Relaxed structures: GaAl4N5

Hydrostatic pressure was applied to GaAl4N5. The atoms and the lattice relaxed at each pressure.

GaAl4N5 (I-4), relaxed in rMS-RPBEl (VASP):
{"group": "I-4", "cell": {"a": 6.993, "c": 4.428}, "sites": [["Al", "8g", 0.0995, 0.3011, 0.5002], ["Ga", "2a", 0, 0, 0], ["N", "2d", 0, 0.5, 0.75], ["N", "8g", 0.1029, 0.7953, 0.2572]]}

GaAl4N5 (I-4), relaxed in LDA (SIESTA):
{"group": "I-4", "cell": {"a": 6.904, "c": 4.368}, "sites": [["Al", "8g", 0.0994, 0.3012, 0.5002], ["Ga", "2a", 0, 0, 0], ["N", "2d", 0, 0.5, 0.75], ["N", "8g", 0.103, 0.7952, 0.2573]]}

GaAl4N5 (I-4), at 2.5 GPa, relaxed in r2SCAN (VASP):
{"group": "I-4", "cell": {"a": 6.92, "c": 4.378}, "sites": [["Al", "8g", 0.0994, 0.3013, 0.5002], ["Ga", "2a", 0, 0, 0], ["N", "2d", 0, 0.5, 0.75], ["N", "8g", 0.1032, 0.7949, 0.2578]]}

GaAl4N5 (I-4), at 2.5 GPa, relaxed in PBEsol (VASP):
{"group": "I-4", "cell": {"a": 6.929, "c": 4.384}, "sites": [["Al", "8g", 0.0995, 0.3011, 0.5002], ["Ga", "2a", 0, 0, 0], ["N", "2d", 0, 0.5, 0.75], ["N", "8g", 0.1028, 0.7955, 0.2568]]}

GaAl4N5 (I-4), at 2.5 GPa, relaxed in rMS-RPBEl (VASP):
{"group": "I-4", "cell": {"a": 6.964, "c": 4.409}, "sites": [["Al", "8g", 0.0995, 0.3011, 0.5002], ["Ga", "2a", 0, 0, 0], ["N", "2d", 0, 0.5, 0.75], ["N", "8g", 0.1029, 0.7953, 0.2571]]}

GaAl4N5 (I-4), at 5 GPa, relaxed in r2SCAN (VASP):
{"group": "I-4", "cell": {"a": 6.894, "c": 4.362}, "sites": [["Al", "8g", 0.0994, 0.3013, 0.5002], ["Ga", "2a", 0, 0, 0], ["N", "2d", 0, 0.5, 0.75], ["N", "8g", 0.1032, 0.7949, 0.2578]]}

GaAl4N5 (I-4), at 5 GPa, relaxed in PBEsol (VASP):
{"group": "I-4", "cell": {"a": 6.902, "c": 4.367}, "sites": [["Al", "8g", 0.0995, 0.3011, 0.5002], ["Ga", "2a", 0, 0, 0], ["N", "2d", 0, 0.5, 0.75], ["N", "8g", 0.1029, 0.7955, 0.2568]]}

GaAl4N5 (I-4), at 5 GPa, relaxed in rMS-RPBEl (VASP):
{"group": "I-4", "cell": {"a": 6.937, "c": 4.391}, "sites": [["Al", "8g", 0.0995, 0.3011, 0.5003], ["Ga", "2a", 0, 0, 0], ["N", "2d", 0, 0.5, 0.75], ["N", "8g", 0.1029, 0.7954, 0.2571]]}

GaAl4N5 (I-4), at 10 GPa, relaxed in r2SCAN (VASP):
{"group": "I-4", "cell": {"a": 6.845, "c": 4.332}, "sites": [["Al", "8g", 0.0994, 0.3013, 0.5002], ["Ga", "2a", 0, 0, 0], ["N", "2d", 0, 0.5, 0.75], ["N", "8g", 0.1033, 0.7949, 0.2578]]}

GaAl4N5 (I-4), at 10 GPa, relaxed in PBEsol (VASP):
{"group": "I-4", "cell": {"a": 6.852, "c": 4.335}, "sites": [["Al", "8g", 0.0995, 0.3012, 0.5002], ["Ga", "2a", 0, 0, 0], ["N", "2d", 0, 0.5, 0.75], ["N", "8g", 0.1029, 0.7955, 0.2568]]}

GaAl4N5 (I-4), at 10 GPa, relaxed in rMS-RPBEl (VASP):
{"group": "I-4", "cell": {"a": 6.887, "c": 4.356}, "sites": [["Al", "8g", 0.0995, 0.3011, 0.5003], ["Ga", "2a", 0, 0, 0], ["N", "2d", 0, 0.5, 0.75], ["N", "8g", 0.1029, 0.7954, 0.257]]}

GaAl4N5 (I-4), at 10 GPa, relaxed in LDA (SIESTA):
{"group": "I-4", "cell": {"a": 6.803, "c": 4.304}, "sites": [["Al", "8g", 0.0994, 0.3013, 0.5002], ["Ga", "2a", 0, 0, 0], ["N", "2d", 0, 0.5, 0.75], ["N", "8g", 0.1031, 0.7952, 0.2574]]}
